Orthorhombic Ge3Pb3C2 from first principles

Ge3Pb3C2 was built from Ge3Si3C2 (Pmm2; itself made from Si by substitution) by replacing Si by Pb.

Method
r2SCAN: meta-GGA DFT, gave the structure
HSE06: hybrid DFT, relaxed for itself
PBEsol: plane-wave DFT, relaxed for itself

Computing times, on virtual CPUs of a shared AMD EPYC server
Method | k-points | One run
r2SCAN | 10×10×4 | 3.1 min on 1 CPU
PBEsol | 10×10×4 | 93 s on 1 CPU
r2SCAN+SOC | 10×10×4 | 4.3 min on 2 CPUs
HISS | 8×8×3 | 2.1 min on 4 CPUs
HSE06 | 8×8×3 | 2 min on 4 CPUs
One run is the wall time to compute the 8-atom cell from scratch, at fixed geometry with those k-points, plus any analysis of its bands, orbitals and charges, which differs between methods.

An atom moved by 0.8 Å as the cell relaxed, so its bonds may not be those that it was built with. The cell's proportions changed by 63% as it relaxed. A machine-learned potential finds that this structure, once disturbed, distorts and gains at least 49 meV per atom. The formation energy's elemental references include diamond-cubic C. HSE06 tends to make a metal's bands too wide and its moments too large, so a GGA is often nearer to measurement. The density of states is a broadened average over interpolated bands, and can be 20% or more from the value at the Fermi level itself.

Structure
The crystal is orthorhombic (Pmm2). Its primitive cell in extended XYZ format, in Å:
8
Lattice="3.434 0 0 0 3.284 0 0 0 15.2927" pbc="T T T"
C 1.717 0 5.006
C 0 1.642 2.804
Pb 0 1.642 8.438
Pb 0 0 11.76
Pb 1.717 1.642 1.295
Ge 0 0 3.875
Ge 1.717 1.642 6.13
Ge 1.717 0 14.217

Properties
Property | r2SCAN | HSE06 | PBEsol
Formation energy (eV/atom) | 0.551 | 0.601 | 0.559
Volume per atom (Å³) | 21.56 | 21.47 | 21.04
Density of states at E_F (states/eV per atom) | 0.28 | 0.20 | 0.30
Highest phonon at Γ (cm⁻¹) | 666 | 689 | 664

It has no band gap in r2SCAN. It has none in HISS or HSE06 either.

Stability
At 0 K, r2SCAN finds a vibration that is very soft or unstable. In r2SCAN it is unstable against its elements.